Relaxed structures: In2Al2AsSb3

In In2Al2AsSb3, every Sb atom was replaced by P or Bi. Each began in the structure of In2Al2AsSb3, and the atoms and the lattice relaxed within its symmetry.

In2Al2AsSb3 (P3m1), relaxed in PBEsol+SOC (our DFT code):
{"group": "P3m1", "cell": {"a": 4.391, "c": 14.444}, "sites": [["Al", "1b", "1/3", "2/3", 0.0107], ["Al", "1b", "1/3", "2/3", 0.4956], ["As", "1b", "1/3", "2/3", 0.1817], ["In", "1c", "2/3", "1/3", 0.24], ["In", "1c", "2/3", "1/3", 0.7558], ["Sb", "1b", "1/3", "2/3", 0.6801], ["Sb", "1c", "2/3", "1/3", 0.436], ["Sb", "1c", "2/3", "1/3", 0.9502]]}

In2Al2AsSb3 (P3m1), relaxed in vdW-DF3-opt1 (Quantum ESPRESSO):
{"group": "P3m1", "cell": {"a": 4.395, "c": 14.478}, "sites": [["Al", "1b", "1/3", "2/3", 0.0108], ["Al", "1b", "1/3", "2/3", 0.4957], ["As", "1b", "1/3", "2/3", 0.1816], ["In", "1c", "2/3", "1/3", 0.2402], ["In", "1c", "2/3", "1/3", 0.7559], ["Sb", "1b", "1/3", "2/3", 0.6802], ["Sb", "1c", "2/3", "1/3", 0.4358], ["Sb", "1c", "2/3", "1/3", 0.95]]}

In2Al2AsSb3 (P3m1), relaxed in LC-ωPBE (our DFT code):
{"group": "P3m1", "cell": {"a": 4.327, "c": 14.267}, "sites": [["Al", "1b", "1/3", "2/3", 0.0106], ["Al", "1b", "1/3", "2/3", 0.4962], ["As", "1b", "1/3", "2/3", 0.1822], ["In", "1c", "2/3", "1/3", 0.2405], ["In", "1c", "2/3", "1/3", 0.7552], ["Sb", "1b", "1/3", "2/3", 0.6809], ["Sb", "1c", "2/3", "1/3", 0.4356], ["Sb", "1c", "2/3", "1/3", 0.949]]}

In2Al2AsSb3 (P3m1), relaxed in optB88-vdW (CP2K):
{"group": "P3m1", "cell": {"a": 4.465, "c": 14.736}, "sites": [["Al", "1b", "1/3", "2/3", 0.0108], ["Al", "1b", "1/3", "2/3", 0.496], ["As", "1b", "1/3", "2/3", 0.1803], ["In", "1c", "2/3", "1/3", 0.2404], ["In", "1c", "2/3", "1/3", 0.7559], ["Sb", "1b", "1/3", "2/3", 0.6794], ["Sb", "1c", "2/3", "1/3", 0.4367], ["Sb", "1c", "2/3", "1/3", 0.9509]]}

In2Al2AsP3 (P3m1), relaxed in PBEsol+SOC (our DFT code):
{"group": "P3m1", "cell": {"a": 4.03, "c": 13.305}, "sites": [["Al", "1b", "1/3", "2/3", 0.5015], ["Al", "1b", "1/3", "2/3", 0.9939], ["As", "1b", "1/3", "2/3", 0.1779], ["In", "1c", "2/3", "1/3", 0.2575], ["In", "1c", "2/3", "1/3", 0.7497], ["P", "1b", "1/3", "2/3", 0.6794], ["P", "1c", "2/3", "1/3", 0.4487], ["P", "1c", "2/3", "1/3", 0.9415]]}

In2Al2AsP3 (P3m1), relaxed in vdW-DF3-opt1 (Quantum ESPRESSO):
{"group": "P3m1", "cell": {"a": 4.04, "c": 13.359}, "sites": [["Al", "1b", "1/3", "2/3", 0.5013], ["Al", "1b", "1/3", "2/3", 0.9946], ["As", "1b", "1/3", "2/3", 0.1781], ["In", "1c", "2/3", "1/3", 0.2569], ["In", "1c", "2/3", "1/3", 0.7501], ["P", "1b", "1/3", "2/3", 0.6794], ["P", "1c", "2/3", "1/3", 0.4481], ["P", "1c", "2/3", "1/3", 0.9417]]}

In2Al2AsP3 (P3m1), relaxed in LAK (VASP):
{"group": "P3m1", "cell": {"a": 4.077, "c": 13.507}, "sites": [["Al", "1b", "1/3", "2/3", 0.5022], ["Al", "1b", "1/3", "2/3", 0.9943], ["As", "1b", "1/3", "2/3", 0.1771], ["In", "1c", "2/3", "1/3", 0.2576], ["In", "1c", "2/3", "1/3", 0.7498], ["P", "1b", "1/3", "2/3", 0.6783], ["P", "1c", "2/3", "1/3", 0.4491], ["P", "1c", "2/3", "1/3", 0.9418]]}

In2Al2AsP3 (P3m1), relaxed in LC-ωPBE (our DFT code):
{"group": "P3m1", "cell": {"a": 3.991, "c": 13.173}, "sites": [["Al", "1b", "1/3", "2/3", 0.5017], ["Al", "1b", "1/3", "2/3", 0.9947], ["As", "1b", "1/3", "2/3", 0.1788], ["In", "1c", "2/3", "1/3", 0.2567], ["In", "1c", "2/3", "1/3", 0.7496], ["P", "1b", "1/3", "2/3", 0.6802], ["P", "1c", "2/3", "1/3", 0.4476], ["P", "1c", "2/3", "1/3", 0.941]]}

In2Al2AsP3 (P3m1), relaxed in optB88-vdW (CP2K):
{"group": "P3m1", "cell": {"a": 4.076, "c": 13.528}, "sites": [["Al", "1b", "1/3", "2/3", 0.5021], ["Al", "1b", "1/3", "2/3", 0.9942], ["As", "1b", "1/3", "2/3", 0.1769], ["In", "1c", "2/3", "1/3", 0.2579], ["In", "1c", "2/3", "1/3", 0.7497], ["P", "1b", "1/3", "2/3", 0.678], ["P", "1c", "2/3", "1/3", 0.4495], ["P", "1c", "2/3", "1/3", 0.9418]]}

In2Al2AsBi3 (P3m1), relaxed in PBEsol+SOC (our DFT code):
{"group": "P3m1", "cell": {"a": 4.501, "c": 14.813}, "sites": [["Al", "1b", "1/3", "2/3", 0.0159], ["Al", "1b", "1/3", "2/3", 0.493], ["As", "1b", "1/3", "2/3", 0.183], ["Bi", "1b", "1/3", "2/3", 0.679], ["Bi", "1c", "2/3", "1/3", 0.4325], ["Bi", "1c", "2/3", "1/3", 0.9535], ["In", "1c", "2/3", "1/3", 0.2351], ["In", "1c", "2/3", "1/3", 0.7583]]}

In2Al2AsBi3 (P3m1), relaxed in vdW-DF3-opt1 (Quantum ESPRESSO):
{"group": "P3m1", "cell": {"a": 4.5, "c": 14.819}, "sites": [["Al", "1b", "1/3", "2/3", 0.0155], ["Al", "1b", "1/3", "2/3", 0.4934], ["As", "1b", "1/3", "2/3", 0.1828], ["Bi", "1b", "1/3", "2/3", 0.6796], ["Bi", "1c", "2/3", "1/3", 0.4325], ["Bi", "1c", "2/3", "1/3", 0.9528], ["In", "1c", "2/3", "1/3", 0.2357], ["In", "1c", "2/3", "1/3", 0.7581]]}

In2Al2AsBi3 (P3m1), relaxed in LC-ωPBE (our DFT code):
{"group": "P3m1", "cell": {"a": 4.401, "c": 14.481}, "sites": [["Al", "1b", "1/3", "2/3", 0.0128], ["Al", "1b", "1/3", "2/3", 0.4956], ["As", "1b", "1/3", "2/3", 0.1822], ["Bi", "1b", "1/3", "2/3", 0.6811], ["Bi", "1c", "2/3", "1/3", 0.4342], ["Bi", "1c", "2/3", "1/3", 0.9506], ["In", "1c", "2/3", "1/3", 0.2384], ["In", "1c", "2/3", "1/3", 0.7553]]}

In2Al2AsBi3 (P3m1), relaxed in optB88-vdW (CP2K):
{"group": "P3m1", "cell": {"a": 4.587, "c": 15.125}, "sites": [["Al", "1b", "1/3", "2/3", 0.0157], ["Al", "1b", "1/3", "2/3", 0.4936], ["As", "1b", "1/3", "2/3", 0.1813], ["Bi", "1b", "1/3", "2/3", 0.6792], ["Bi", "1c", "2/3", "1/3", 0.433], ["Bi", "1c", "2/3", "1/3", 0.9537], ["In", "1c", "2/3", "1/3", 0.2354], ["In", "1c", "2/3", "1/3", 0.7583]]}

In2Al2AsBi3 (P3m1), held on the lattice of In2Al2AsSb3, relaxed in PBEsol+SOC (our DFT code):
{"group": "P3m1", "cell": {"a": 4.391, "c": 14.444}, "sites": [["Al", "1b", "1/3", "2/3", 0.0155], ["Al", "1b", "1/3", "2/3", 0.4926], ["As", "1b", "1/3", "2/3", 0.1836], ["Bi", "1b", "1/3", "2/3", 0.6781], ["Bi", "1c", "2/3", "1/3", 0.4325], ["Bi", "1c", "2/3", "1/3", 0.9536], ["In", "1c", "2/3", "1/3", 0.2355], ["In", "1c", "2/3", "1/3", 0.7588]]}

In2Al2AsBi3 (P3m1), held on the lattice of In2Al2AsSb3, relaxed in vdW-DF3-opt1 (Quantum ESPRESSO):
{"group": "P3m1", "cell": {"a": 4.396, "c": 14.478}, "sites": [["Al", "1b", "1/3", "2/3", 0.0153], ["Al", "1b", "1/3", "2/3", 0.4932], ["As", "1b", "1/3", "2/3", 0.1833], ["Bi", "1b", "1/3", "2/3", 0.6789], ["Bi", "1c", "2/3", "1/3", 0.4323], ["Bi", "1c", "2/3", "1/3", 0.9529], ["In", "1c", "2/3", "1/3", 0.2359], ["In", "1c", "2/3", "1/3", 0.7584]]}

In2Al2AsBi3 (P3m1), held on the lattice of In2Al2AsSb3, relaxed in LAK (VASP):
{"group": "P3m1", "cell": {"a": 4.481, "c": 14.782}, "sites": [["Al", "1b", "1/3", "2/3", 0.0159], ["Al", "1b", "1/3", "2/3", 0.494], ["As", "1b", "1/3", "2/3", 0.1817], ["Bi", "1b", "1/3", "2/3", 0.6785], ["Bi", "1c", "2/3", "1/3", 0.4331], ["Bi", "1c", "2/3", "1/3", 0.9532], ["In", "1c", "2/3", "1/3", 0.2361], ["In", "1c", "2/3", "1/3", 0.7577]]}

In2Al2AsBi3 (P3m1), held on the lattice of In2Al2AsSb3, relaxed in LC-ωPBE (our DFT code):
{"group": "P3m1", "cell": {"a": 4.326, "c": 14.267}, "sites": [["Al", "1b", "1/3", "2/3", 0.0128], ["Al", "1b", "1/3", "2/3", 0.4954], ["As", "1b", "1/3", "2/3", 0.1823], ["Bi", "1b", "1/3", "2/3", 0.6802], ["Bi", "1c", "2/3", "1/3", 0.4342], ["Bi", "1c", "2/3", "1/3", 0.9507], ["In", "1c", "2/3", "1/3", 0.2387], ["In", "1c", "2/3", "1/3", 0.756]]}

In2Al2AsBi3 (P3m1), held on the lattice of In2Al2AsSb3, relaxed in optB88-vdW (CP2K):
{"group": "P3m1", "cell": {"a": 4.465, "c": 14.736}, "sites": [["Al", "1b", "1/3", "2/3", 0.0156], ["Al", "1b", "1/3", "2/3", 0.4931], ["As", "1b", "1/3", "2/3", 0.1821], ["Bi", "1b", "1/3", "2/3", 0.6782], ["Bi", "1c", "2/3", "1/3", 0.4328], ["Bi", "1c", "2/3", "1/3", 0.9538], ["In", "1c", "2/3", "1/3", 0.2358], ["In", "1c", "2/3", "1/3", 0.7589]]}
